Computed properties of Cs2LiGaH6 (P-3m1)

Cs2LiGaH6 was derived from Cs2LiGaF6 (P-3m1) by replacing F by H.

PBEsol: plane-wave DFT (our DFT code), gave the structure
HSE06+D3(BJ): hybrid DFT (VASP), at the PBEsol geometry
PET-MAD-S 1.6: machine-learned potential, relaxed for itself
LDA: plane-wave DFT (GPAW), relaxed for itself

Computing times, on virtual CPUs of a shared Intel Xeon (Granite Rapids) server
Method | k-points | One run
PBEsol (our DFT code) | 5×5×5 | 17 s on 1 CPU
LDA (GPAW) | 5×5×5 | not given
HSE06+D3(BJ) (VASP) | 3×3×3 | not given
PET-MAD-S 1.6 | n/a | under 1 s on 1 CPU
One run is the wall time to compute the 10-atom cell from scratch, at fixed geometry with those k-points, plus any analysis of its bands, orbitals and charges, which differs between methods.

In LDA, the valence edge lies off the points of symmetry and was only roughly located, which at times puts the hole mass 10% or more off.

The crystal is trigonal (P-3m1). Its primitive cell in fractional coordinates:
a, b, c = 6.045, 6.045, 4.844 Å; α, β, γ = 90°, 90°, 120°
Li 0 0 0.5
H 0.2722 0.1361 0.2199
H 0.8639 0.1361 0.2199
H 0.8639 0.7278 0.2199
H 0.1361 0.8639 0.7801
H 0.1361 0.2722 0.7801
H 0.7278 0.8639 0.7801
Ga 0 0 0
Cs 0.6667 0.3333 0.7512
Cs 0.3333 0.6667 0.2488

At 0 K, PBEsol finds no imaginary vibration at the zone centre.

Property | Method and value
Band gap (eV) | PBEsol gives 1.50, HSE06+D3(BJ) gives 2.73, LDA gives 1.45
Formation energy (eV/atom) | PBEsol gives −0.237, PET-MAD-S 1.6 gives −0.230, LDA gives −0.321
Volume per atom (Å³) | PBEsol gives 15.33, PET-MAD-S 1.6 gives 16.30, LDA gives 14.64
Mean static permittivity | PBEsol gives 8.9
Bulk modulus (GPa) | PBEsol gives 21, PET-MAD-S 1.6 gives 18
Harmonic-mean electron mass (m_e) | PBEsol gives 0.399, LDA gives 0.390
Harmonic-mean hole mass (m_e) | LDA gives 0.73
Mean electronic permittivity | PBEsol gives 4.01

In PBEsol the valence edge is mainly H s.